Relaxed structures: YNi3

In YNi3, one Y atom in 9 (16-fold site) was replaced by Lu or Ta. All runs used one cell of 36 atoms, in which the atoms and the lattice relaxed.

YNi3 (C2/m), spin-polarized, relaxed in r2SCAN:
{"group": "C2/m", "cell": {"a": 8.541, "b": 4.93, "c": 8.534, "beta": 109.48}, "sites": [["Ni", "2d", 0, 0.5, 0.5], ["Ni", "4i", 0.0816, 0.5, 0.2435], ["Ni", "4i", 0.1667, 0.5, 0.0003], ["Ni", "8j", 0.1691, 0.2493, 0.7565], ["Y", "2a", 0, 0, 0], ["Y", "4i", 0.1387, 0, 0.4162]]}

YNi3 (C2/m), spin-polarized, relaxed in PBEsol:
{"group": "C2/m", "cell": {"a": 8.469, "b": 4.888, "c": 8.498, "beta": 109.38}, "sites": [["Ni", "2d", 0, 0.5, 0.5], ["Ni", "4i", 0.082, 0.5, 0.2455], ["Ni", "4i", 0.167, 0.5, 0.001], ["Ni", "8j", 0.1682, 0.2497, 0.7545], ["Y", "2a", 0, 0, 0], ["Y", "4i", 0.139, 0, 0.4169]]}

YNi3 (C2/m), spin-polarized, relaxed in HSE06 (doubtful):
{"group": "C2/m", "cell": {"a": 8.475, "b": 4.893, "c": 8.982, "beta": 108.27}, "sites": [["Ni", "2d", 0, 0.5, 0.5], ["Ni", "4i", 0.081, 0.5, 0.2423], ["Ni", "4i", 0.1665, 0.5, 0.9994], ["Ni", "8j", 0.1694, 0.2495, 0.7576], ["Y", "2a", 0, 0, 0], ["Y", "4i", 0.1355, 0, 0.4063]]}

Lu substituting for Y (16-fold site) in YNi3 (C2/m), 1 in 9, spin-polarized, relaxed in r2SCAN:
36
Lattice="-7.389 -4.266 0.0009 7.3879 -4.2642 -0.0005 2.4622 1.4216 8.0273" pbc="T T T"
Y -2.463 -4.267 0
Y 2.461 -4.264 -0.001
Ni 4.927 -2.852 0.001
Ni -4.92 -2.84 0.002
Ni -0.008 -2.838 0.001
Y 0.001 0.001 0.021
Ni -1.227 -6.418 1.965
Ni 1.225 -6.419 1.966
Ni -4.948 -4.26 1.966
Ni -0.001 -4.261 1.953
Ni 4.947 -4.261 1.968
Ni -3.697 -2.134 1.956
Ni -1.218 -2.116 1.968
Ni 1.216 -2.117 1.965
Ni 3.697 -2.134 1.952
Y -2.465 -4.266 3.337
Y 2.461 -4.266 3.336
Lu 0.002 0.001 3.352
Ni -0.001 -5.708 4.011
Ni -2.445 -1.412 4.013
Ni 2.444 -1.411 4.01
Y -4.928 -2.845 4.685
Y -0.001 -2.841 4.676
Y 4.927 -2.844 4.675
Ni -1.237 -4.975 6.071
Ni 1.233 -4.975 6.071
Ni 3.691 -4.972 6.071
Ni 7.387 -2.852 6.059
Ni -2.461 -2.848 6.071
Ni 2.461 -2.848 6.071
Ni -1.224 -0.706 6.061
Ni 1.222 -0.707 6.06
Ni 3.696 -0.709 6.07
Ni 2.461 -4.269 8.025
Ni 0.002 0.001 8.026
Ni 4.921 0.002 8.025

Lu substituting for Y (16-fold site) in YNi3 (C2/m), 1 in 9, spin-polarized, relaxed in PBEsol:
36
Lattice="-7.3282 -4.231 0.0013 7.3269 -4.2287 -0.0006 2.4417 1.4097 7.9991" pbc="T T T"
Ni -4.876 -2.815 0.008
Ni -0.01 -2.815 0.007
Ni 4.884 -2.83 0.006
Y 0.002 0.001 0.019
Ni -1.216 -6.362 1.972
Ni 1.213 -6.363 1.973
Ni -4.905 -4.228 1.973
Ni -0.001 -4.229 1.962
Ni 4.903 -4.228 1.975
Ni -3.665 -2.116 1.966
Ni -1.211 -2.1 1.976
Ni 1.209 -2.101 1.972
Ni 3.664 -2.115 1.961
Y -2.445 -4.23 3.331
Y 2.441 -4.231 3.331
Lu 0.001 0.001 3.345
Ni -0.001 -5.659 3.997
Ni -2.427 -1.401 4
Ni 2.426 -1.401 3.997
Y -4.887 -2.821 4.664
Y -0.001 -2.819 4.655
Y 4.885 -2.82 4.654
Ni -1.224 -4.936 6.034
Ni 1.221 -4.934 6.035
Ni 3.663 -4.932 6.035
Ni -2.441 -2.822 6.035
Ni 2.44 -2.821 6.034
Ni 7.325 -2.826 6.023
Ni -1.216 -0.702 6.025
Ni 1.214 -0.703 6.024
Ni 3.664 -0.704 6.034
Ni -2.446 -4.229 7.993
Ni 2.441 -4.233 7.992
Y -0.002 -2.824 7.999
Y 4.881 -2.818 7.998
Ni 0.001 0.001 7.993

Lu substituting for Y (16-fold site) in YNi3 (C2/m), 1 in 9, spin-polarized, relaxed in HSE06 (doubtful):
36
Lattice="-7.3351 -4.2349 0.0052 7.335 -4.2348 -0.0026 2.4408 1.4092 8.5081" pbc="T T T"
Ni 0 -5.65 0.007
Y -2.445 -4.235 0.003
Y 2.445 -4.235 0
Ni -2.441 -1.41 0.006
Ni 2.441 -1.41 0.004
Y 0 0 0.014
Ni -1.219 -6.368 2.075
Ni 1.218 -6.368 2.074
Ni -4.906 -4.231 2.076
Ni -0.001 -4.234 2.065
Ni 4.904 -4.231 2.071
Ni -3.67 -2.119 2.065
Ni -1.212 -2.107 2.073
Ni 1.211 -2.107 2.072
Ni 3.668 -2.119 2.062
Y -2.448 -4.235 3.455
Y 2.443 -4.237 3.452
Lu -0.002 -0.001 3.459
Ni -0.003 -5.664 4.254
Ni -2.432 -1.404 4.253
Ni 2.429 -1.405 4.252
Y -4.897 -2.827 5.05
Y -0.002 -2.82 5.043
Y 4.892 -2.826 5.04
Ni -1.229 -4.941 6.447
Ni 1.221 -4.941 6.445
Ni 3.662 -4.94 6.443
Ni -2.447 -2.828 6.446
Ni 2.442 -2.828 6.444
Ni 7.331 -2.829 6.44
Ni -1.223 -0.706 6.444
Ni 1.216 -0.706 6.442
Ni 3.667 -0.707 6.443
Ni -0.002 -5.651 8.506
Ni -2.45 -1.415 8.506
Ni 2.44 -1.411 8.504

Ta substituting for Y (16-fold site) in YNi3 (C2/m), 1 in 9, spin-polarized, relaxed in r2SCAN:
36
Lattice="-7.3612 -4.25 0.0013 7.361 -4.2496 -0.0006 2.4527 1.4161 7.9897" pbc="T T T"
Ni -0.002 -5.664 0.004
Ni -4.883 -2.819 0.002
Ni -2.454 -1.417 0.009
Ni 2.455 -1.419 0.003
Y 0.003 0.002 0.01
Ni -1.192 -6.456 1.989
Ni 1.192 -6.457 1.99
Ni -4.996 -4.239 1.99
Ni -0.001 -4.247 1.954
Ni 4.998 -4.241 1.998
Ni -3.679 -2.124 1.964
Ni -1.174 -2.05 1.998
Ni 1.174 -2.054 1.988
Ni 3.682 -2.127 1.954
Y -2.455 -4.252 3.312
Y 2.451 -4.25 3.312
Ta 0.006 0.003 3.252
Ni -0.001 -5.753 3.993
Ni -2.38 -1.374 4.002
Ni 2.379 -1.374 3.992
Y -0.002 -2.815 4.641
Y 4.922 -2.844 4.641
Y -4.92 -2.841 4.651
Ni -1.235 -4.961 6.04
Ni 1.229 -4.96 6.035
Ni 3.679 -4.951 6.038
Ni 7.358 -2.859 6
Ni -2.448 -2.838 6.039
Ni 2.448 -2.839 6.039
Ni -1.206 -0.697 6.012
Ni 1.203 -0.698 6.001
Ni 3.68 -0.705 6.035
Y -0.002 -2.839 7.984
Y 4.901 -2.831 7.983
Ni 2.428 -1.408 7.989
Ni 7.356 -1.443 7.988

Ta substituting for Y (16-fold site) in YNi3 (C2/m), 1 in 9, spin-polarized, relaxed in PBEsol:
36
Lattice="-7.3041 -4.217 0.0016 7.3033 -4.2157 -0.0008 2.4333 1.4049 7.963" pbc="T T T"
Ni -0.002 -5.619 0.001
Y -7.299 -4.214 0.014
Ni -4.838 -2.793 0.009
Ni -0.028 -2.803 0.006
Ni 4.862 -2.838 0.005
Ni -2.436 -1.406 0.004
Ni 2.436 -1.408 0
Ni -1.183 -6.402 1.992
Ni 1.181 -6.403 1.993
Ni -4.955 -4.208 1.994
Ni -0.001 -4.217 1.963
Ni 4.956 -4.21 2
Ni -3.647 -2.105 1.973
Ni 3.651 -2.108 1.962
Ni -1.169 -2.036 2.001
Ni 1.168 -2.04 1.991
Y -2.437 -4.218 3.308
Y 2.432 -4.217 3.307
Ta 0.004 0.002 3.259
Ni -0.001 -5.703 3.979
Ni -2.365 -1.366 3.988
Ni 2.364 -1.365 3.978
Y -4.877 -2.816 4.636
Y -0.002 -2.799 4.624
Y 4.878 -2.818 4.623
Ni -1.222 -4.924 6.005
Ni 1.217 -4.923 6.001
Ni 3.654 -4.913 6.004
Ni -2.428 -2.812 6.005
Ni 2.428 -2.812 6.004
Ni 7.3 -2.833 5.964
Ni -1.199 -0.692 5.975
Ni 1.196 -0.694 5.965
Ni 3.648 -0.7 6.001
Y -0.002 -2.819 7.956
Y 4.861 -2.808 7.955

Ta substituting for Y (16-fold site) in YNi3 (C2/m), 1 in 9, spin-polarized, relaxed in HSE06 (doubtful):
36
Lattice="-7.3747 -4.2578 0.0039 7.3741 -4.2568 -0.0019 2.4551 1.4175 8.2629" pbc="T T T"
Ni -0.019 -5.666 0.03
Ni 4.875 -3.013 0.049
Ni 2.457 -1.44 0.028
Ni -4.799 -2.77 0.099
Ni -0.172 -2.786 0.051
Ni -2.461 -1.421 0.13
Ni -1.202 -6.463 2.048
Ni 0.02 -4.25 2.016
Ni 1.176 -2.066 2.046
Ni 3.704 -2.115 2.014
Ni 1.195 -6.46 2.055
Ni -4.998 -4.25 2.057
Ni -3.667 -2.117 2.116
Ni 5.016 -4.252 2.161
Ni -1.175 -2.044 2.163
Ta 0.034 0.02 3.205
Y -2.444 -4.269 3.308
Y 2.455 -4.239 3.306
Ni 0.004 -5.76 4.082
Ni 2.388 -1.373 4.08
Ni -2.388 -1.379 4.177
Y -4.946 -2.855 4.768
Y 4.979 -2.879 4.761
Y -0.004 -2.763 4.763
Ni -1.23 -4.955 6.223
Ni 1.225 -4.957 6.223
Ni 2.468 -2.844 6.221
Ni 7.371 -2.826 6.213
Ni 1.237 -0.718 6.215
Ni 3.694 -0.717 6.221
Ni 3.675 -4.97 6.268
Ni -2.468 -2.847 6.27
Ni -1.231 -0.711 6.281
Y -0.014 -2.939 8.236
Y 4.822 -2.799 8.234
Y -4.89 -2.823 8.258
